Relaxed structures: Sn2GeSeTe2

One point defect at a time was put into Sn2GeSeTe2: Ge vacancy; Sn vacancy (next to 6 Te); Se interstitial. The perfect cell has 24 atoms. Its lattice was held, and the atoms relaxed.

Sn2GeSeTe2 (P3m1), relaxed in LDA (VASP):
{"group": "P3m1", "cell": {"a": 4.239, "c": 10.536}, "sites": [["Ge", "1a", 0, 0, 0.494], ["Se", "1b", "1/3", "2/3", 0.3373], ["Sn", "1b", "1/3", "2/3", 0.8347], ["Sn", "1c", "2/3", "1/3", 0.1972], ["Te", "1a", 0, 0, 0.0009], ["Te", "1c", "2/3", "1/3", 0.6358]]}

A neutral Ge vacancy in Sn2GeSeTe2 (P3m1), 24-atom cell, relaxed in r2SCAN (VASP):
{"group": "P3m1", "cell": {"a": 8.595, "c": 11.144}, "sites": [["Ge", "3d", 0.5047, 0.0094, 0.5132], ["Se", "1c", "2/3", "1/3", 0.3326], ["Se", "3d", 0.1666, 0.3333, 0.326], ["Sn", "1b", "1/3", "2/3", 0.1942], ["Sn", "1c", "2/3", "1/3", 0.8082], ["Sn", "3d", 0.1671, 0.3342, 0.8429], ["Sn", "3d", 0.3312, 0.1656, 0.2044], ["Te", "1a", 0, 0, 0.9947], ["Te", "1b", "1/3", "2/3", 0.6356], ["Te", "3d", 0.3348, 0.1674, 0.6397], ["Te", "3d", 0.5024, 0.0047, 0.9872]]}

A neutral Ge vacancy in Sn2GeSeTe2 (P3m1), 24-atom cell, relaxed in PBEsol (GPAW):
{"group": "P3m1", "cell": {"a": 8.511, "c": 10.61}, "sites": [["Ge", "3d", 0.0002, 0.5001, 0.4984], ["Se", "1c", "2/3", "1/3", 0.3409], ["Se", "3d", 0.1716, 0.3433, 0.3385], ["Sn", "1b", "1/3", "2/3", 0.1887], ["Sn", "1c", "2/3", "1/3", 0.8018], ["Sn", "3d", 0.1664, 0.3328, 0.8364], ["Sn", "3d", 0.3334, 0.1667, 0.1996], ["Te", "1a", 0, 0, 0.0038], ["Te", "1b", "1/3", "2/3", 0.64], ["Te", "3d", 0.3269, 0.1635, 0.6382], ["Te", "3d", 0.5037, 0.0075, 0.9991]]}

A neutral Ge vacancy in Sn2GeSeTe2 (P3m1), 24-atom cell, relaxed in LDA (VASP):
{"group": "P3m1", "cell": {"a": 8.478, "c": 10.536}, "sites": [["Ge", "3d", 0.3343, 0.1671, 0.4971], ["Se", "1a", 0, 0, 0.3411], ["Se", "3d", 0.5051, 0.0103, 0.3391], ["Sn", "1a", 0, 0, 0.8027], ["Sn", "1c", "2/3", "1/3", 0.1884], ["Sn", "3d", 0.0014, 0.5007, 0.8355], ["Sn", "3d", 0.1666, 0.3332, 0.1995], ["Te", "1b", "1/3", "2/3", 0.0052], ["Te", "1c", "2/3", "1/3", 0.6407], ["Te", "3d", 0.1702, 0.3404, 0.6381], ["Te", "3d", 0.3261, 0.163, 0.9999]]}

A neutral Sn vacancy (next to 6 Te) in Sn2GeSeTe2 (P3m1), 24-atom cell, relaxed in LDA (VASP):
{"group": "P3m1", "cell": {"a": 8.478, "c": 10.536}, "sites": [["Ge", "1b", "1/3", "2/3", 0.4994], ["Ge", "3d", 0.3308, 0.1654, 0.4965], ["Se", "1a", 0, 0, 0.3395], ["Se", "3d", 0.5008, 0.0015, 0.3346], ["Sn", "1c", "2/3", "1/3", 0.1686], ["Sn", "3d", 0.1674, 0.3347, 0.1975], ["Sn", "3d", 0.5029, 0.0058, 0.8386], ["Te", "1b", "1/3", "2/3", 0.9993], ["Te", "1c", "2/3", "1/3", 0.6382], ["Te", "3d", 0.1647, 0.3295, 0.6418], ["Te", "3d", 0.3197, 0.1599, 0.9979]]}

A neutral Se interstitial in Sn2GeSeTe2 (P3m1), 24-atom cell, relaxed in r2SCAN (VASP):
25
Lattice="8.595 0 0 -4.2975 7.4435 0 0 0 11.1442" pbc="T T T"
Te 0.042 0.049 0.044
Te 4.255 0.049 0.044
Te -2.149 3.844 0.044
Te 2.148 3.795 0.408
Sn 6.446 1.313 2.229
Sn 2.148 1.353 2.246
Sn 0.032 5.016 2.245
Sn 4.265 5.016 2.245
Se -0.016 2.545 3.659
Se 4.313 2.545 3.659
Se -2.149 6.275 3.685
Se 2.148 6.295 3.658
Ge -2.149 4.073 5.42
Ge -4.056 7.374 5.418
Ge -0.242 7.374 5.418
Ge 2.148 3.792 5.589
Te 6.446 1.311 6.131
Te 2.148 1.312 7.039
Te -0.001 5.034 7.039
Te 4.297 5.034 7.039
Se 6.446 1.317 8.615
Sn -2.149 6.276 9.442
Sn 0.131 2.63 9.554
Sn 4.165 2.63 9.554
Sn 2.148 6.129 9.556

A neutral Se interstitial in Sn2GeSeTe2 (P3m1), 24-atom cell, relaxed in PBEsol (GPAW):
25
Lattice="8.5114 0 0 -4.2557 7.3711 0 0 0 10.6105" pbc="T T T"
Te 0.046 0.044 0.103
Te 4.209 0.044 0.103
Te -2.128 3.811 0.103
Te 2.127 3.76 0.412
Sn 2.127 1.296 2.111
Sn 6.383 1.298 2.055
Sn -0.006 4.988 2.113
Sn 4.261 4.988 2.113
Se -2.128 6.219 3.527
Se 0.003 2.529 3.591
Se 4.252 2.529 3.591
Se 2.127 6.214 3.591
Ge -2.128 3.976 5.093
Ge -4.071 7.336 5.093
Ge -0.186 7.336 5.093
Ge 2.127 3.754 5.182
Te 6.383 1.304 5.874
Te 2.127 1.296 6.749
Te -0.004 4.987 6.749
Te 4.259 4.987 6.749
Se 6.383 1.302 8.371
Sn -2.128 6.212 8.862
Sn 0.192 2.639 9.003
Sn 4.063 2.639 9.003
Sn 2.127 5.994 9.003
